Relaxed structures: TiGeO4

Films of TiGeO4 with (010) faces were cut to different thicknesses. Each has the bulk's composition, and bare surfaces. Indices refer to the conventional cell of the ordered crystal (Cmmm). The in-plane lattice was held at the bulk's, and all atoms relaxed.

The (010) surface of TiGeO4 (Cmmm), 6.5 Å film, relaxed in r2SCAN (VASP):
12
Lattice="6.3882 0 0 0 2.9023 0 0 0 18.7298" pbc="T T F"
O 3.194 1.451 6.393
Ge 3.194 0 7.435
O 1.242 0 7.673
O 5.146 0 7.673
Ti 0 1.451 8.034
O 3.194 1.451 8.892
O 0 1.451 9.838
Ti 3.194 1.451 10.696
O 1.952 0 11.057
O 4.436 0 11.057
Ge 0 0 11.295
O 0 1.451 12.337

The (010) surface of TiGeO4 (Cmmm), 6.5 Å film, relaxed in PBE (Quantum ESPRESSO):
12
Lattice="6.4585 0 0 0 2.9115 0 0 0 18.7298" pbc="T T F"
O 3.229 1.456 6.368
Ge 3.229 0 7.423
O 1.245 0 7.65
O 5.214 0 7.65
Ti 0 1.456 8.024
O 3.229 1.456 8.897
O 0 1.456 9.833
Ti 3.229 1.456 10.706
O 1.984 0 11.08
O 4.474 0 11.08
Ge 0 0 11.307
O 0 1.456 12.362

The (010) surface of TiGeO4 (Cmmm), 9.8 Å film, relaxed in r2SCAN (VASP):
18
Lattice="6.3882 0 0 0 2.9023 0 0 0 21.9822" pbc="T T F"
O 3.194 1.451 6.538
Ge 3.194 0 7.617
O 1.218 0 7.657
O 5.171 0 7.657
Ti 0 1.451 7.909
O 3.194 1.451 9.016
O 0 1.451 9.772
Ge 0 0 10.991
O 1.872 0 10.991
O 4.516 0 10.991
Ti 3.194 1.451 10.991
O 0 1.451 12.211
O 3.194 1.451 12.967
Ti 0 1.451 14.073
O 1.218 0 14.325
O 5.171 0 14.325
Ge 3.194 0 14.365
O 3.194 1.451 15.444

The (010) surface of TiGeO4 (Cmmm), 9.8 Å film, relaxed in PBE (Quantum ESPRESSO):
18
Lattice="6.4585 0 0 0 2.9115 0 0 0 21.9822" pbc="T T F"
O 3.229 1.456 6.5
O 1.219 0 7.615
Ge 3.229 0 7.591
O 5.239 0 7.615
Ti 0 1.456 7.886
O 3.229 1.456 9.001
O 0 1.456 9.76
Ge 0 0 10.991
O 1.898 0 10.991
O 4.56 0 10.991
Ti 3.229 1.456 10.991
O 0 1.456 12.222
O 3.229 1.456 12.981
Ti 0 1.456 14.096
O 1.219 0 14.367
Ge 3.229 0 14.391
O 5.239 0 14.367
O 3.229 1.456 15.483

The (010) surface of TiGeO4 (Cmmm), 13.0 Å film, relaxed in r2SCAN (VASP):
24
Lattice="6.3882 0 0 0 2.9023 0 0 0 25.2346" pbc="T T F"
O 3.194 1.451 6.451
Ge 3.194 0 7.51
O 1.227 0 7.668
O 5.161 0 7.668
Ti 0 1.451 7.989
O 3.194 1.451 8.935
O 0 1.451 9.821
Ti 3.194 1.451 10.807
O 1.904 0 10.966
O 4.484 0 10.966
Ge 0 0 11.145
O 0 1.451 12.283
O 3.194 1.451 12.951
Ge 3.194 0 14.089
O 1.29 0 14.268
O 5.098 0 14.268
Ti 0 1.451 14.428
O 3.194 1.451 15.413
O 0 1.451 16.299
Ti 3.194 1.451 17.246
O 1.967 0 17.566
O 4.421 0 17.566
Ge 0 0 17.725
O 0 1.451 18.784

The (010) surface of TiGeO4 (Cmmm), 13.0 Å film, relaxed in PBE (Quantum ESPRESSO):
24
Lattice="6.4585 0 0 0 2.9115 0 0 0 25.2346" pbc="T T F"
O 3.229 1.456 6.385
Ge 3.229 0 7.456
O 1.231 0 7.606
O 5.228 0 7.606
Ti 0 1.456 7.942
O 3.229 1.456 8.897
O 0 1.456 9.781
Ti 3.229 1.456 10.772
O 1.936 0 10.944
O 4.523 0 10.944
Ge 0 0 11.126
O 0 1.456 12.266
O 3.229 1.456 12.969
Ge 3.229 0 14.109
O 1.294 0 14.29
O 5.165 0 14.29
Ti 0 1.456 14.463
O 3.229 1.456 15.454
O 0 1.456 16.337
Ti 3.229 1.456 17.293
O 1.998 0 17.629
O 4.46 0 17.629
Ge 0 0 17.779
O 0 1.456 18.85
